Relaxed structures: Pt3PdSi4

One point defect at a time was put into Pt3PdSi4: Pd-on-Si antisite (site 3 of 4); Pd vacancy; N interstitial. The perfect cell has 32 atoms. Its lattice was held, and the atoms relaxed.

A neutral Pd-on-Si antisite (site 3 of 4) in Pt3PdSi4 (Pm), 32-atom cell, relaxed in r2SCAN:
32
Lattice="-5.5812 0 5.9863 5.5958 0 6.0002 5.5885 7.1654 0.0069" pbc="T T T"
Pt 2.813 1.768 1.878
Pt 2.851 5.289 1.851
Si 1.023 0 2.525
Si 1.005 3.69 2.5
Si -1.008 1.833 3.508
Si 4.58 5.332 3.515
Pt 2.786 0 4.217
Pt 2.752 3.609 4.209
Pt -2.713 0 4.306
Pd 5.536 3.41 4.75
Pd -0.052 3.755 4.743
Pd 0.033 0 4.789
Si 1.831 1.805 5.544
Si 1.797 5.414 5.524
Si 7.419 5.361 5.551
Si -1.814 3.587 6.439
Si 3.774 3.578 6.446
Si -1.705 0 6.511
Si 3.698 0 6.594
Pt -0.093 1.953 6.915
Pt 5.495 5.212 6.921
Pt 5.66 1.842 7.228
Pt 0.072 5.323 7.221
Pt 2.859 1.876 7.844
Pt 2.82 5.397 7.871
Pd 0.872 0 8.518
Si 1.012 3.475 8.493
Si -0.834 1.57 9.323
Si 4.755 5.595 9.33
Pt 2.759 3.556 10.202
Pd -0.07 0 11.067
Si 1.804 1.751 11.517

A neutral Pd-on-Si antisite (site 3 of 4) in Pt3PdSi4 (Pm), 32-atom cell, relaxed in PBEsol:
32
Lattice="-5.5518 0 5.9494 5.5627 0 5.9598 5.5572 7.1571 0.0052" pbc="T T T"
Pt 2.777 1.773 1.87
Pt 2.821 5.294 1.853
Si 1.011 0 2.498
Si 0.996 3.681 2.478
Si -0.996 1.831 3.505
Si 4.561 5.326 3.511
Pt -2.683 0 4.245
Pt 2.786 0 4.179
Pt 2.755 3.589 4.166
Pd 5.524 3.413 4.732
Pd -0.033 3.744 4.727
Pd 0.047 0 4.773
Si 1.814 1.797 5.501
Si 1.788 5.407 5.469
Si 7.371 5.36 5.506
Si -1.812 3.593 6.407
Si 3.745 3.564 6.412
Si -1.705 0 6.478
Si 3.688 0 6.559
Pt -0.109 1.947 6.87
Pt 5.448 5.21 6.875
Pt 5.605 1.841 7.168
Pt 0.048 5.316 7.163
Pt 2.826 1.864 7.807
Pt 2.782 5.384 7.825
Pd 0.858 0 8.449
Si 1.002 3.476 8.432
Si -0.834 1.574 9.278
Si 4.723 5.583 9.283
Pt 2.761 3.568 10.12
Pd -0.048 0 10.999
Si 1.793 1.75 11.423

A neutral Pd vacancy in Pt3PdSi4 (Pm), 32-atom cell, relaxed in r2SCAN:
31
Lattice="-5.5812 0 5.9863 5.5958 0 6.0002 5.5885 7.1654 0.0069" pbc="T T T"
Pt 2.803 5.379 1.84
Pt 2.834 1.784 1.859
Si 1.02 0 2.523
Si 1.006 3.579 2.489
Si -1.012 1.844 3.481
Si 4.576 5.322 3.488
Pt -2.855 0 4.195
Pt 2.825 0 4.223
Pt 2.759 3.611 4.205
Pd -0.01 0 4.781
Pd 5.549 3.432 4.801
Pd -0.04 3.733 4.794
Si 1.826 1.805 5.521
Si 1.769 5.407 5.487
Si 7.415 5.361 5.528
Si 3.91 0 6.432
Si -1.763 0 6.458
Si -1.78 3.582 6.488
Si 3.808 3.583 6.495
Pt 5.621 1.721 7.141
Pt 0.023 1.819 7.06
Pt 5.612 5.347 7.067
Pt 0.033 5.444 7.134
Pt 2.81 1.787 7.834
Pt 2.841 5.382 7.853
Si 1.014 3.586 8.482
Si 0.853 0 8.707
Si -0.94 1.584 9.484
Si 4.648 5.581 9.491
Pt 2.766 3.554 10.198
Si 1.776 1.759 11.481

A neutral N interstitial in Pt3PdSi4 (Pm), 32-atom cell, relaxed in r2SCAN:
33
Lattice="-5.5812 0 5.9863 5.5958 0 6.0002 5.5885 7.1654 0.0069" pbc="T T T"
Pt 2.85 1.787 1.828
Pt 2.831 5.378 1.806
Si 0.996 3.687 2.532
Si 6.54 7.162 2.463
Si -0.987 1.871 3.504
Si 4.6 5.296 3.512
Pt 2.793 3.629 4.149
Pt -2.675 0 4.167
Pt 2.659 0.001 4.154
Pd -0.008 0.001 4.774
Pd 5.567 3.316 4.765
Pd -0.022 3.855 4.754
Si 1.838 1.841 5.428
Si 7.426 5.324 5.434
Si -3.706 1.795 5.527
Si 1.888 5.365 5.535
Si 3.816 0.001 6.37
Si -1.771 3.575 6.441
Si -1.717 0.002 6.46
Si 3.82 3.591 6.451
Pt 0.065 1.913 6.932
Pt 5.657 5.255 6.944
Pt 5.635 1.895 7.272
Pt 0.05 5.259 7.27
Pt 2.836 1.79 7.801
Pt 2.861 5.382 7.822
Si 1.257 0.001 8.189
Si 1.002 3.471 8.529
N -0.125 0.007 9.21
Si -1.001 1.525 9.414
Si 4.589 5.651 9.425
Pt 2.799 3.533 10.143
Pd 5.936 7.155 11.356

A neutral N interstitial in Pt3PdSi4 (Pm), 32-atom cell, relaxed in PBEsol:
33
Lattice="-5.5518 0 5.9494 5.5627 0 5.9598 5.5572 7.1571 0.0052" pbc="T T T"
Pt 2.815 1.793 1.827
Pt 2.805 5.372 1.8
Si 6.5 7.155 2.422
Si 0.992 3.681 2.506
Si -0.972 1.863 3.498
Si 4.584 5.296 3.504
Pt -2.647 0 4.123
Pt 2.641 0.001 4.115
Pt 2.8 3.616 4.104
Pd 5.559 3.331 4.745
Pd 0.002 3.829 4.738
Pd 0.002 0.001 4.759
Si 1.813 1.842 5.381
Si 7.369 5.316 5.385
Si -3.677 1.799 5.481
Si 1.886 5.354 5.488
Si 3.802 0 6.326
Si -1.714 0.001 6.438
Si -1.768 3.577 6.404
Si 3.791 3.581 6.411
Pt 0.04 1.906 6.893
Pt 5.599 5.254 6.902
Pt 5.585 1.895 7.208
Pt 0.03 5.255 7.207
Pt 2.809 1.787 7.756
Pt 2.823 5.365 7.783
Si 1.236 0.001 8.113
Si 0.997 3.472 8.464
N -0.13 0.005 9.168
Si -1.001 1.536 9.381
Si 4.557 5.628 9.389
Pt 2.805 3.54 10.06
Pd 5.921 7.149 11.269
